Relaxed structures: ZrNb2N3

In ZrNb2N3, every Nb atom was replaced by V, Ru or Ta. Each began in the structure of ZrNb2N3, and the atoms and the lattice relaxed within its symmetry.

ZrV2N3 (I4/mmm), unstable to distortion according to a learned potential, relaxed in PBE:
{"group": "I4/mmm", "cell": {"a": 3.058, "c": 13.005}, "sites": [["N", "2a", 0, 0, 0], ["N", "4e", 0, 0, 0.3304], ["V", "4e", 0, 0, 0.1799], ["Zr", "2b", 0, 0, 0.5]]}

ZrRu2N3 (I4/mmm), spin-polarized, unstable to distortion according to a learned potential, relaxed in PBE:
{"group": "I4/mmm", "cell": {"a": 3.087, "c": 13.416}, "sites": [["N", "2a", 0, 0, 0], ["N", "4e", 0, 0, 0.317], ["Ru", "4e", 0, 0, 0.1625], ["Zr", "2b", 0, 0, 0.5]]}

ZrRu2N3 (I4/mmm), held on the lattice of ZrNb2N3, spin-polarized, relaxed in PBE:
{"group": "I4/mmm", "cell": {"a": 3.166, "c": 13.504}, "sites": [["N", "2a", 0, 0, 0], ["N", "4e", 0, 0, 0.3183], ["Ru", "4e", 0, 0, 0.1639], ["Zr", "2b", 0, 0, 0.5]]}
